Relaxed structures: ZrC

A uniaxial stress strained ZrC along [110]. Positive strain is tensile. The atoms and the rest of the lattice relaxed, so that the only stress is the imposed one.

ZrC (Fm-3m), -1.5% uniaxial strain along [110], relaxed in PBEsol (our DFT code):
{"group": "Immm", "cell": {"a": 3.252, "b": 3.316, "c": 4.68}, "sites": [["C", "2c", 0, 0, 0.5], ["Zr", "2a", 0, 0, 0]]}

ZrC (Fm-3m), -1.5% uniaxial strain along [110], relaxed in r2SCAN (our DFT code):
{"group": "Immm", "cell": {"a": 3.282, "b": 3.343, "c": 4.724}, "sites": [["C", "2c", 0, 0, 0.5], ["Zr", "2a", 0, 0, 0]]}

ZrC (Fm-3m), -1.5% uniaxial strain along [110], relaxed in PBE (CP2K):
{"group": "Immm", "cell": {"a": 3.289, "b": 3.353, "c": 4.734}, "sites": [["C", "2c", 0, 0, 0.5], ["Zr", "2a", 0, 0, 0]]}

ZrC (Fm-3m), +1.5% uniaxial strain along [110], relaxed in PBEsol (our DFT code):
{"group": "Immm", "cell": {"a": 3.288, "b": 3.351, "c": 4.658}, "sites": [["C", "2c", 0, 0, 0.5], ["Zr", "2a", 0, 0, 0]]}

ZrC (Fm-3m), +1.5% uniaxial strain along [110], relaxed in r2SCAN (our DFT code):
{"group": "Immm", "cell": {"a": 3.321, "b": 3.381, "c": 4.698}, "sites": [["C", "2c", 0, 0, 0.5], ["Zr", "2a", 0, 0, 0]]}

ZrC (Fm-3m), +1.5% uniaxial strain along [110], relaxed in PBE (CP2K):
{"group": "Immm", "cell": {"a": 3.327, "b": 3.39, "c": 4.711}, "sites": [["C", "2c", 0, 0, 0.5], ["Zr", "2a", 0, 0, 0]]}

ZrC (Fm-3m), +3% uniaxial strain along [110], relaxed in PBEsol (our DFT code):
{"group": "Immm", "cell": {"a": 3.276, "b": 3.4, "c": 4.647}, "sites": [["C", "2c", 0, 0, 0.5], ["Zr", "2a", 0, 0, 0]]}

ZrC (Fm-3m), +3% uniaxial strain along [110], relaxed in r2SCAN (our DFT code):
{"group": "Immm", "cell": {"a": 3.311, "b": 3.431, "c": 4.685}, "sites": [["C", "2c", 0, 0, 0.5], ["Zr", "2a", 0, 0, 0]]}

ZrC (Fm-3m), +3% uniaxial strain along [110], relaxed in PBE (CP2K):
{"group": "Immm", "cell": {"a": 3.316, "b": 3.44, "c": 4.699}, "sites": [["C", "2c", 0, 0, 0.5], ["Zr", "2a", 0, 0, 0]]}

ZrC (Fm-3m), +3% uniaxial strain along [110], other dimensions held, relaxed in PBEsol (our DFT code):
{"group": "Immm", "cell": {"a": 3.301, "b": 3.4, "c": 4.669}, "sites": [["C", "2c", 0, 0, 0.5], ["Zr", "2a", 0, 0, 0]]}

ZrC (Fm-3m), +3% uniaxial strain along [110], other dimensions held, relaxed in r2SCAN (our DFT code):
{"group": "Immm", "cell": {"a": 3.331, "b": 3.431, "c": 4.711}, "sites": [["C", "2c", 0, 0, 0.5], ["Zr", "2a", 0, 0, 0]]}

ZrC (Fm-3m), +3% uniaxial strain along [110], other dimensions held, relaxed in PBE (CP2K):
{"group": "Immm", "cell": {"a": 3.339, "b": 3.44, "c": 4.723}, "sites": [["C", "2c", 0, 0, 0.5], ["Zr", "2a", 0, 0, 0]]}
